Relaxed structures: In4PSb3

In In4PSb3, a fraction x of the In atoms was replaced by Ga. Every composition used one cell of 8 atoms with 4 of these sites, and the atoms and the lattice relaxed.

Ga4PSb3 (Cm), relaxed in PBEsol (VASP):
{"group": "Cm", "cell": {"a": 13.92, "b": 4.203, "c": 7.285, "beta": 100.05}, "sites": [["Ga", "2a", 0.2448, 0.5, 0.2495], ["Ga", "2a", 0.2662, 0, 0.7524], ["Ga", "2a", 0.493, 0.5, 0.9767], ["Ga", "2a", 0.496, 0, 0.5223], ["P", "2a", 0.4386, 0, 0.8137], ["Sb", "2a", 0.1855, 0, 0.0514], ["Sb", "2a", 0.1892, 0.5, 0.5714], ["Sb", "2a", 0.4366, 0.5, 0.3125]]}
